Relaxed structures: ZnSb

Films of ZnSb with (010) faces were cut to different thicknesses. Each has the bulk's composition, and bare surfaces. The in-plane lattice was held at the bulk's, and all atoms relaxed.

ZnSb (Pbca), relaxed in PBE (VASP):
{"group": "Pbca", "cell": {"a": 6.282, "b": 7.818, "c": 8.216}, "sites": [["Sb", "8c", 0.1414, 0.0833, 0.1095], ["Zn", "8c", 0.0407, 0.6064, 0.8729]]}

The (010) surface of ZnSb (Pbca), 3.9 Å film, relaxed in PBE (VASP):
8
Lattice="8.2159 0 0 0 6.2823 0 0 0 14.6643" pbc="T T F"
Sb 0.492 2.27 6.266
Sb 3.616 5.411 6.266
Zn 2.919 2.722 7.176
Zn 1.189 5.863 7.176
Zn 7.027 0.42 7.488
Zn 5.297 3.561 7.488
Sb 4.6 0.871 8.398
Sb 7.724 4.013 8.398

The (010) surface of ZnSb (Pbca), 7.8 Å film, relaxed in PBE (VASP):
16
Lattice="8.2159 0 0 0 6.2823 0 0 0 18.5721" pbc="T T F"
Sb 0.594 1.934 6.344
Sb 3.514 5.076 6.344
Sb 4.836 0.755 8.021
Sb 7.488 3.896 8.021
Zn 1.897 0.126 8.064
Zn 7.516 0.326 8.11
Zn 2.211 3.267 8.064
Zn 4.808 3.467 8.11
Zn 6.005 0.126 10.508
Zn 3.408 0.326 10.462
Zn 6.319 3.267 10.508
Zn 0.7 3.467 10.462
Sb 0.728 0.755 10.551
Sb 3.38 3.896 10.551
Sb 4.702 1.934 12.228
Sb 7.622 5.076 12.228

The (010) surface of ZnSb (Pbca), 11.7 Å film, relaxed in PBE (VASP):
24
Lattice="8.2159 0 0 0 6.2823 0 0 0 22.4799" pbc="T T F"
Sb 0.866 2.267 6.351
Sb 3.242 5.408 6.351
Zn 7.278 0.536 7.305
Zn 5.045 3.677 7.305
Sb 4.782 0.956 7.953
Sb 7.542 4.097 7.953
Zn 2.655 3.096 8.158
Zn 1.453 6.237 8.158
Zn 7.242 2.904 10.339
Zn 5.081 6.045 10.339
Sb 0.947 0.888 10.653
Sb 3.161 4.03 10.653
Sb 5.055 2.253 11.827
Sb 7.269 5.394 11.827
Zn 3.135 0.237 12.141
Zn 0.973 3.378 12.141
Zn 6.763 0.045 14.322
Zn 5.561 3.186 14.322
Sb 0.674 2.185 14.527
Sb 3.434 5.326 14.527
Zn 3.171 2.606 15.175
Zn 0.937 5.747 15.175
Sb 4.974 0.874 16.129
Sb 7.349 4.016 16.129
